Relaxed structures: MgZnSi2N4

Shear strain was applied to MgZnSi2N4 between [010] and [001]. The strain is the decrease of the right angle between them, in hundredths of a radian. Indices refer to the conventional cell of the ordered crystal (Pc). Only the atoms relaxed in the strained cells.

MgZnSi2N4 (Pc), +1.8% shear strain between [010] and [001], relaxed in PBE (VASP):
16
Lattice="-5.2924 -0.0476 0 -0.0452 -5.0205 -3.9693 -0.0281 -3.1277 3.9693" pbc="T T T"
N -2.984 -5.025 -3
Mg -2.235 -3.158 -2.474
N -0.293 -3.457 -1.781
Si -3.084 -5.96 -1.515
N -4.765 -6.128 -1.025
N -3.238 -2.035 -1.02
Si -0.41 -4.682 -0.521
N -2.109 -5.13 -0.284
N -0.588 -1.039 -0.27
Zn -4.922 -7.557 0.473
Zn -3.127 -3.465 0.478
N -5.039 -4.106 0.968
Mg -0.458 -2.19 1.508
N -2.402 -2.542 2.178
Si -4.951 -5.034 2.458
Si -2.318 -3.759 3.446

MgZnSi2N4 (Pc), +3.6% shear strain between [010] and [001], relaxed in PBE (VASP):
16
Lattice="-5.2924 -0.0953 0 -0.0904 -5.0205 -3.9693 -0.0563 -3.1277 3.9693" pbc="T T T"
N -3.03 -5.047 -3
Mg -2.263 -3.181 -2.481
N -0.323 -3.453 -1.776
Si -3.136 -5.985 -1.517
N -4.815 -6.172 -1.027
N -3.251 -2.062 -1.018
Si -0.455 -4.682 -0.519
N -2.153 -5.151 -0.291
N -0.594 -1.043 -0.262
Zn -4.997 -7.602 0.471
Zn -3.164 -3.491 0.481
N -5.077 -4.156 0.967
Mg -0.477 -2.191 1.514
N -2.422 -2.57 2.173
Si -4.995 -5.08 2.46
Si -2.354 -3.783 3.444

MgZnSi2N4 (Pc), +5.4% shear strain between [010] and [001], relaxed in PBE (VASP):
16
Lattice="-5.2924 -0.1429 0 -0.1356 -5.0205 -3.9693 -0.0844 -3.1277 3.9693" pbc="T T T"
N -3.077 -5.069 -2.999
N -0.352 -3.449 -1.771
Si -3.189 -6.011 -1.519
N -4.866 -6.217 -1.03
N -3.265 -2.088 -1.015
Si -0.5 -4.682 -0.518
N -2.196 -5.171 -0.298
N -0.601 -1.047 -0.255
Zn -5.071 -7.647 0.468
Zn -3.201 -3.518 0.484
N -5.114 -4.206 0.967
Mg -2.376 -6.332 1.482
Mg -0.496 -2.191 1.521
N -2.443 -2.598 2.167
Si -5.038 -5.126 2.462
Si -2.391 -3.807 3.443
